Monoclinic Pb3Sn2S3TeSe from first principles

Pb3Sn2S3TeSe was derived from Pb3Sn2S3Se2 (R3m; itself made from PbS by substitution) by replacing 50% of the Se by Te in an ordered pattern.

Method
Structure relaxed by PBEsol in the program VASP. Relaxed separately: the machine-learned potential PET-MAD-S 1.6.

Computing times, on virtual CPUs of a shared Intel Xeon server
Method | k-points | One run
PBEsol (VASP) | 5×3×5 | 4.2 min on 6 CPUs
r2SCAN (VASP) | 5×3×5 | 7.4 min on 8 CPUs
HSE06 (VASP) | 3×2×3 | 16 min on 16 CPUs
PET-MAD-S 1.6 | n/a | under 1 s on 1 CPU
One run is the wall time to compute the 20-atom cell from scratch, at fixed geometry with those k-points, plus any analysis of its bands, orbitals and charges, which differs between methods.

The formation energy's elemental references include the S8 molecule.

Structure
Monoclinic, Cm (No. 8), with a = 34.651 Å, b = 4.235 Å, c = 7.322 Å, β = 93.9°
S 2a (0.4487, 0, 0.148), 2a (0.9547, 0, 0.649), 2a (0.7495, 0, 0.248), 2a (0.2507, 0, 0.747), 2a (0.1518, 0, 0.047), 2a (0.6545, 0, 0.550)
Te 2a (0.8482, 0, 0.947), 2a (0.5486, 0, 0.850)
Se 2a (0.3465, 0, 0.447), 2a (0.0491, 0, 0.346)
Sn 2a (0.9947, 0, 0.011), 2a (0.4977, 0, 0.490), 2a (0.2943, 0, 0.109), 2a (0.7947, 0, 0.593)
Pb 2a (0.9008, 0, 0.314), 2a (0.4046, 0, 0.792), 2a (0.7009, 0, 0.902), 2a (0.2012, 0, 0.402), 2a (0.1052, 0, 0.696), 2a (0.6036, 0, 0.210)

Properties
Formation energy (eV/atom): PBEsol gives −0.461, PET-MAD-S 1.6 gives −0.538
Volume per atom (Å³): PBEsol gives 26.80, PET-MAD-S 1.6 gives 28.28
Bulk modulus (GPa): PET-MAD-S 1.6 gives 32

Stability
At 0 K, PET-MAD-S 1.6 finds a vibration that is very soft or unstable. Its PBEsol energy of mixing from Pb3Sn2S3Se2 and Pb3Sn2S3Te2 in the R3m structure is +5 meV/atom.